Crystal record: LaScTa2O8 (C2)

LaScTa2O8 was derived from LaYTa2O8 (C2; itself made from LaNbO4 by substitution) by replacing Y by Sc.

The geometry is from PBE (VASP, 520 eV cutoff) under symmetry constraints. Values from the machine-learned potential MACE-MPA-0+D3(BJ) follow a separate relaxation.

Computing times, on virtual CPUs of a shared server
Method | k-points | One run
PBE (VASP) | 5×5×6 | 5.6 min on 2 CPUs
MACE-MPA-0+D3(BJ) | n/a | under 1 s on 1 CPU
One run is the wall time to compute the 12-atom cell from scratch, at fixed geometry with those k-points, plus any analysis of its bands, orbitals and charges, which differs between methods.

The crystal is monoclinic (C2). Its primitive cell in fractional coordinates:
a, b, c = 6.574, 6.574, 5.066 Å; α, β, γ = 109.77°, 109.77°, 115.55°
O 0.7998 0.7293 0.5249
O 0.2707 0.2002 0.4751
O 0.205 0.2661 0.959
O 0.7339 0.795 0.041
O 0.0268 0.6218 0.0668
O 0.3782 0.9732 0.9332
O 0.9235 0.3494 0.3841
O 0.6506 0.0765 0.6159
Sc 0.6449 0.3551 0
La 0.3673 0.6327 0.5
Ta 0.0964 0.9036 0
Ta 0.903 0.097 0.5

La has 8 O at 2.40 to 2.58 Å; Sc has 8 O at 2.17 to 2.61 Å; Ta has 6 O at 1.89 to 2.28 Å.

Band gap (eV): PBE gives 3.60
Formation energy (eV/atom): PBE gives −3.159, MACE-MPA-0+D3(BJ) gives −3.369
Volume per atom (Å³): PBE gives 12.72, MACE-MPA-0+D3(BJ) gives 12.47
Harmonic-mean electron mass (m_e): PBE gives 1.465

In PBE the gap is indirect; the valence edge is mainly O p; the conduction edge is mainly Ta d and Sc d.

At 0 K, MACE-MPA-0+D3(BJ) finds it unstable against strain.